Computed properties of SnZrO3 (P4mm)

SnZrO3 was modelled from PbTiO3 (Pm-3m) by replacing Ti by Zr, then relaxing it anew from a structure of space group P4mm, then replacing Pb by Sn.

VASP relaxed the cell in r2SCAN, with PBE PAW potentials (O, Zr_sv, Sn_d), a 520 eV cutoff, Gaussian smearing of 0.02 eV. That geometry also served for the hybrid HSE06@PBE (GPAW). A copy was also relaxed with PBE (GPAW) and the machine-learned potential SevenNet-l3i5.

Computing times, on virtual CPUs of a shared server
Method | k-points | One run
r2SCAN (VASP) | 7×7×7 | not given
r2SCAN (GPAW) | 7×7×7 | 3.5 min on 2 CPUs
PBE (GPAW) | 7×7×7 | 67 s on 2 CPUs
r2SCAN+rVV10 (VASP) | 7×7×7 | not given
HSE06@PBE (GPAW) | 4×4×4 | 2.3 min on 2 CPUs
SevenNet-l3i5 | n/a | under 1 s on 1 CPU
One run is the wall time to compute the 5-atom cell from scratch, at fixed geometry with those k-points, plus any analysis of its bands, orbitals and charges, which differs between methods.

A machine-learned potential finds that this structure, once disturbed, distorts and gains at least 42 meV per atom.

Property | Method and value
Band gap (eV) | r2SCAN gives 1.62, HSE06@PBE gives 2.17, PBE gives 1.39
Formation energy (eV/atom) | r2SCAN gives −2.638, PBE gives −2.423, SevenNet-l3i5 gives −2.361
Volume per atom (Å³) | r2SCAN gives 14.48, PBE gives 14.77, SevenNet-l3i5 gives 15.07
Harmonic-mean electron mass (m_e) | r2SCAN gives 0.336, PBE gives 0.348
Harmonic-mean hole mass (m_e) | r2SCAN gives 0.54, PBE gives 0.54

In r2SCAN the gap is indirect; the valence edge is mainly O p and Sn s; the conduction edge is mainly Sn p.

At 0 K, SevenNet-l3i5 finds it unstable, with imaginary vibration at the zone centre (down to 122i cm⁻¹).

The crystal is tetragonal (P4mm). Its primitive cell in extended XYZ format, in Å:
5
Lattice="4.081 0 0 0 4.081 0 0 0 4.3472" pbc="T T T"
O 0 2.04 2.021
O 2.04 0 2.021
O 2.04 2.04 0.092
Zr 2.04 2.04 2.508
Sn 0 0 0.705

Zr has 6 O at 1.93 to 2.42 Å; Sn has 4 O at 2.43 Å.